Relaxed structures: La3IrPt2

In La3IrPt2, one Pt atom in 12 (site 2 of 2) was replaced by Pd or Ag. All runs used one cell of 36 atoms, in which the atoms and the lattice relaxed.

Pd substituting for Pt (site 2 of 2) in La3IrPt2 (C2/m), 1 in 12, relaxed in r2SCAN:
36
Lattice="0.1673 0 -9.8131 6.955 -6.8919 0.0268 -6.955 -6.8919 -0.0268" pbc="T T T"
Ir 7.116 -6.892 -9.782
La 2.027 -11.491 -9.524
La 2.029 -6.892 -9.528
La 2.027 -2.293 -9.524
Pt -2.169 -9.186 -8.19
Pt 4.788 -6.892 -8.165
Pt -2.169 -4.598 -8.19
La 0.511 -9.186 -6.784
La -6.444 -6.892 -6.806
La 0.511 -4.597 -6.784
Pt -4.496 -9.187 -6.552
Pt -4.496 -4.596 -6.552
Pt 2.465 -6.892 -6.532
La -2.518 -6.892 -6.273
La 4.435 -9.193 -6.239
La 4.435 -4.591 -6.239
Ir 0.085 -11.483 -4.903
Ir 0.079 -6.892 -4.905
Ir 0.085 -2.3 -4.903
La -4.282 -9.202 -3.572
La 2.688 -6.892 -3.552
La -4.282 -4.582 -3.572
Pt 4.664 -9.191 -3.26
Pd -2.296 -6.892 -3.282
Pt 4.664 -4.593 -3.26
La -0.335 -9.194 -3.033
La 6.615 -6.892 -2.998
La -0.335 -4.59 -3.033
Pt -4.611 -6.892 -1.653
Pt 2.334 -9.19 -1.623
Pt 2.334 -4.594 -1.623
La -1.861 -11.482 -0.292
La -1.857 -6.892 -0.274
La -1.861 -2.302 -0.292
Ir 0 -9.188 -0.003
Ir 0 -4.596 -0.003

Pd substituting for Pt (site 2 of 2) in La3IrPt2 (C2/m), 1 in 12, relaxed in PBEsol:
36
Lattice="0.1336 0 -9.6923 6.8582 -6.8294 0.0487 -6.8582 -6.8294 -0.0487" pbc="T T T"
Ir 6.987 -6.829 -9.641
La 1.972 -11.386 -9.401
La 1.973 -6.829 -9.404
La 1.972 -2.272 -9.401
Pt -2.169 -9.103 -8.098
Pt 4.69 -6.829 -8.05
Pt -2.169 -4.556 -8.098
La 0.476 -9.103 -6.702
La -6.384 -6.829 -6.747
La 0.476 -4.555 -6.702
Pt -4.461 -9.104 -6.486
Pt -4.461 -4.555 -6.486
Pt 2.402 -6.829 -6.443
La 4.344 -9.109 -6.151
La -2.512 -6.829 -6.206
La 4.344 -4.55 -6.151
Ir 0.068 -11.38 -4.843
Ir 0.063 -6.829 -4.845
Ir 0.068 -2.279 -4.843
La -4.222 -9.117 -3.54
La 2.649 -6.829 -3.496
La -4.222 -4.542 -3.54
Pd -2.267 -6.829 -3.251
Pt 4.596 -9.107 -3.206
Pt 4.596 -4.552 -3.206
La -0.334 -9.11 -2.993
La -0.334 -4.549 -2.993
La 6.52 -6.829 -2.938
Pt 2.302 -9.106 -1.595
Pt -4.548 -6.829 -1.647
Pt 2.302 -4.553 -1.595
La -1.839 -11.379 -0.294
La -1.837 -6.829 -0.279
La -1.839 -2.28 -0.294
Ir 0 -9.105 -0.002
Ir 0 -4.554 -0.002

Ag substituting for Pt (site 2 of 2) in La3IrPt2 (C2/m), 1 in 12, relaxed in r2SCAN:
36
Lattice="0.1608 0 -9.8332 6.9677 -6.9078 0.0317 -6.9677 -6.9078 -0.0317" pbc="T T T"
Ir 0.165 -9.21 -9.832
Ir 0.165 -4.605 -9.832
La 2.032 -11.516 -9.545
La 2.034 -6.908 -9.53
La 2.032 -2.3 -9.545
Pt -2.176 -9.221 -8.212
Pt 4.795 -6.908 -8.174
Pt -2.176 -4.595 -8.212
La 0.498 -9.211 -6.793
La -6.459 -6.908 -6.835
La 0.498 -4.604 -6.793
Pt -4.51 -9.211 -6.575
Pt -4.51 -4.604 -6.575
Pt 2.447 -6.908 -6.531
La -2.535 -6.908 -6.366
La 4.428 -9.204 -6.246
La 4.428 -4.612 -6.246
Ir 0.08 -11.512 -4.915
Ir 0.056 -6.908 -4.907
Ir 0.08 -2.303 -4.915
La -4.33 -9.268 -3.595
La -4.33 -4.547 -3.595
La 2.677 -6.908 -3.548
Pt 4.668 -9.206 -3.262
Ag -2.301 -6.908 -3.295
Pt 4.668 -4.609 -3.262
La -0.304 -9.267 -3.029
La 6.628 -6.908 -3.005
La -0.304 -4.549 -3.029
Pt -4.61 -6.908 -1.67
Pt 2.342 -9.205 -1.618
Pt 2.342 -4.611 -1.618
La -1.858 -11.519 -0.292
La -1.858 -2.296 -0.292
La -1.836 -6.908 -0.22
Ir -6.958 -6.908 -0.038

Ag substituting for Pt (site 2 of 2) in La3IrPt2 (C2/m), 1 in 12, relaxed in PBEsol:
36
Lattice="0.1226 0 -9.7104 6.8673 -6.8474 0.0567 -6.8673 -6.8474 -0.0567" pbc="T T T"
Ir 0.126 -9.131 -9.709
Ir 0.126 -4.564 -9.709
La 1.97 -11.415 -9.419
La 1.972 -6.847 -9.404
La 1.97 -2.28 -9.419
Pt -2.18 -9.142 -8.118
Pt 4.69 -6.847 -8.056
Pt -2.18 -4.553 -8.118
La -6.399 -6.847 -6.777
La 0.459 -9.131 -6.71
La 0.459 -4.564 -6.71
Pt -4.477 -9.131 -6.508
Pt -4.477 -4.564 -6.508
Pt 2.38 -6.847 -6.441
La -2.532 -6.847 -6.295
La 4.332 -9.123 -6.156
La 4.332 -4.572 -6.156
Ir 0.059 -11.413 -4.855
Ir 0.059 -2.282 -4.855
Ir 0.04 -6.847 -4.847
La -4.267 -9.186 -3.562
La -4.267 -4.509 -3.562
La 2.637 -6.847 -3.492
Ag -2.271 -6.847 -3.263
Pt 4.597 -9.125 -3.205
Pt 4.597 -4.57 -3.205
La -0.304 -9.183 -2.989
La -0.304 -4.511 -2.989
La 6.529 -6.847 -2.941
Pt -4.545 -6.847 -1.665
Pt 2.308 -9.124 -1.587
Pt 2.308 -4.571 -1.587
La -1.836 -11.419 -0.295
La -1.836 -2.275 -0.295
La -1.818 -6.847 -0.227
Ir -6.858 -6.847 -0.063
